Computed properties of AuFeOSe (Cmme)

The starting structure is that of CuFeOS (P4/nmm), with S replaced by Se and Cu replaced by Au.

PBE: plane-wave DFT, gave the structure
HSE06: hybrid DFT, at the PBE geometry
SevenNet-0: machine-learned potential, relaxed for itself
r2SCAN: meta-GGA DFT, at the PBE geometry

Computing times, on virtual CPUs of a shared Intel Xeon (Granite Rapids) server
Method | k-points | One run
PBE | 6×6×4 | 2 min on 8 CPUs
r2SCAN | 6×6×4 | 2.7 min on 6 CPUs
HSE06 | 3×3×2 | 9.6 min on 12 CPUs
SevenNet-0 | n/a | under 1 s on 1 CPU
One run is the wall time to compute the 16-atom cell from scratch, at fixed geometry with those k-points, plus any analysis of its bands, orbitals and charges, which differs between methods.

To within 0.02 Å, the relaxed crystal has the higher symmetry P4/nmm. A machine-learned potential finds that this structure, once disturbed, distorts and gains at least 107 meV per atom. In a test of crystals so near a higher symmetry, about one in twenty had stopped over 1 meV per atom short of its minimum. The density of states is a broadened average over interpolated bands, and can be 20% or more from the value at the Fermi level itself. Bulk AuFeOSe was computed with one antiparallel order, which can lower its symmetry. At its relaxed geometry under PBE, the parallel order ends about 115 meV per magnetic atom higher, and no other order was tried.

Property | Method and value
Formation energy (eV/atom) | PBE gives −0.253
Spin moment per atom (μB) | PBE gives 0.00, HSE06 gives 0.07, r2SCAN gives 0.00
Volume per atom (Å³) | PBE gives 16.93, SevenNet-0 gives 20.47
Density of states within 0.4 eV of E_F (states/eV per atom) | PBE gives 0.69, r2SCAN gives 0.55

It has no band gap in PBE, and the states at the Fermi level are mainly Fe d and Se p.

At 0 K, SevenNet-0 finds it unstable, with imaginary vibration at the zone centre (down to 74i cm⁻¹).

data_AuFeOSe
_symmetry_space_group_name_H-M 'Cmme'
_symmetry_Int_Tables_number 67
_cell_length_a 5.575
_cell_length_b 5.588
_cell_length_c 8.695
_cell_angle_alpha 90
_cell_angle_beta 90
_cell_angle_gamma 90
loop_
_atom_site_label
_atom_site_fract_x
_atom_site_fract_y
_atom_site_fract_z
O1 0 0.25 0.052
Fe1 0.25 0 0
Se1 0 0.25 0.7217
Au1 0.25 0 0.5